Tetragonal LuBiO3 from first principles

This crystal was built from ScAlO3 (I4/mcm; itself made from LaAlO3 by substitution) by replacing Sc by Lu, then replacing Al by Bi.

Method
VASP relaxed the cell in PBE, with PBE PAW potentials (O, Lu_3, Bi_d), a 520 eV cutoff, Gaussian smearing of 0.1 eV. A copy was also relaxed with the machine-learned potential MACE-MPA-0.

Computing times, on virtual CPUs of a shared server
Method | k-points | One run
PBE (VASP) | 8×8×8 | 3.6 min on 4 CPUs
rSCAN (VASP) | 8×8×8 | 7.1 min on 4 CPUs
MACE-MPA-0 | n/a | under 1 s on 1 CPU
One run is the wall time to compute the 10-atom cell from scratch, at fixed geometry with those k-points, plus any analysis of its bands, orbitals and charges, which differs between methods.

A machine-learned potential finds that this structure, once disturbed, distorts and gains at least 703 meV per atom. The density of states is a broadened average over interpolated bands, and can be 20% or more from the value at the Fermi level itself. PBE (VASP): With the Lu_3 pseudopotential, Lu's bonds to O and F come out up to about 1% shorter than in all-electron runs with the same functional, and volumes up to 4% smaller.

Properties
Formation energy (eV/atom): PBE gives −1.637, MACE-MPA-0 gives −1.840
Volume per atom (Å³): PBE gives 16.13, MACE-MPA-0 gives 15.67
Density of states at E_F (states/eV per atom): PBE gives 0.16

It has no band gap in PBE.

Stability
At 0 K, MACE-MPA-0 finds it unstable, with imaginary vibration at the zone centre (down to 308i cm⁻¹).

Structure
The crystal is tetragonal (I4/mcm). Its primitive cell in JSON:
{"lattice_angstrom": [[-3.0822, 3.0822, 4.2446], [3.0822, -3.0822, 4.2446], [3.0822, 3.0822, -4.2446]], "species": ["O", "O", "O", "O", "O", "O", "Bi", "Bi", "Lu", "Lu"], "fractional": [[0.8574, 0.3574, 0.2149], [0.1426, 0.6426, 0.7851], [0.3574, 0.1426, 0.5], [0.6426, 0.8574, 0.5], [0.75, 0.75, 0.0], [0.25, 0.25, 0.0], [0.0, 0.0, 0.0], [0.5, 0.5, 0.0], [0.75, 0.25, 0.5], [0.25, 0.75, 0.5]]}